Relaxed structures: CrN

Biaxial strain was applied to CrN in the (001) plane. Positive strain is tensile. The atoms and the rest of the lattice relaxed, so that the only stress is the imposed one.

CrN (I4/mmm), -2.4% biaxial strain in the (001) plane, spin-polarized, relaxed in LDA (Quantum ESPRESSO):
{"group": "I4/mmm", "cell": {"a": 2.776, "c": 4.043}, "sites": [["Cr", "2a", 0, 0, 0], ["N", "2b", 0, 0, 0.5]]}

CrN (I4/mmm), -1.2% biaxial strain in the (001) plane, spin-polarized, relaxed in LDA (Quantum ESPRESSO):
{"group": "I4/mmm", "cell": {"a": 2.81, "c": 4.025}, "sites": [["Cr", "2a", 0, 0, 0], ["N", "2b", 0, 0, 0.5]]}

CrN (I4/mmm), +1.2% biaxial strain in the (001) plane, spin-polarized, relaxed in LDA (Quantum ESPRESSO):
{"group": "I4/mmm", "cell": {"a": 2.878, "c": 3.995}, "sites": [["Cr", "2a", 0, 0, 0], ["N", "2b", 0, 0, 0.5]]}

CrN (I4/mmm), +2.4% biaxial strain in the (001) plane, spin-polarized, relaxed in LDA (Quantum ESPRESSO):
{"group": "I4/mmm", "cell": {"a": 2.912, "c": 3.98}, "sites": [["Cr", "2a", 0, 0, 0], ["N", "2b", 0, 0, 0.5]]}

CrN (I4/mmm), +2.4% biaxial strain in the (001) plane, other dimensions held, spin-polarized, relaxed in LDA (Quantum ESPRESSO):
{"group": "I4/mmm", "cell": {"a": 2.912, "c": 4.009}, "sites": [["Cr", "2a", 0, 0, 0], ["N", "2b", 0, 0, 0.5]]}
